Computed properties of Lu3Sc2N5 (R-3m)

The starting structure is that of LuN (Fm-3m), with 2/5 of the Lu replaced by Sc in one ordered arrangement.

PBE: plane-wave DFT (VASP), gave the structure
PET-MAD-S 1.6: machine-learned potential, relaxed for itself

Computing times, on virtual CPUs of a shared server
Method | k-points | One run
PBE (VASP) | 8×8×8 | 2.4 min on 4 CPUs
r2SCAN+rVV10 (VASP) | 8×8×8 | 9.9 min on 2 CPUs
PET-MAD-S 1.6 | n/a | under 1 s on 1 CPU
One run is the wall time to compute the 10-atom cell from scratch, at fixed geometry with those k-points, plus any analysis of its bands, orbitals and charges, which differs between methods.

Property | PBE | PET-MAD-S 1.6
Formation energy (eV/atom) | −1.880 | −2.161
Bulk modulus (GPa) | n/a | 176

At 0 K, PBE finds no imaginary vibration at the zone centre.

Trigonal, R-3m (No. 166, hexagonal axes), with a = 3.298 Å, c = 40.341 Å
N 3a (0, 0, 0), 6c (0, 0, 0.4017), 6c (0, 0, 0.2007)
Sc 6c (0, 0, 0.1005)
Lu 6c (0, 0, 0.2990), 3b (0, 0, 1/2)

Lu has 6 N at 2.35 Å; Sc has 6 N at 2.30 Å.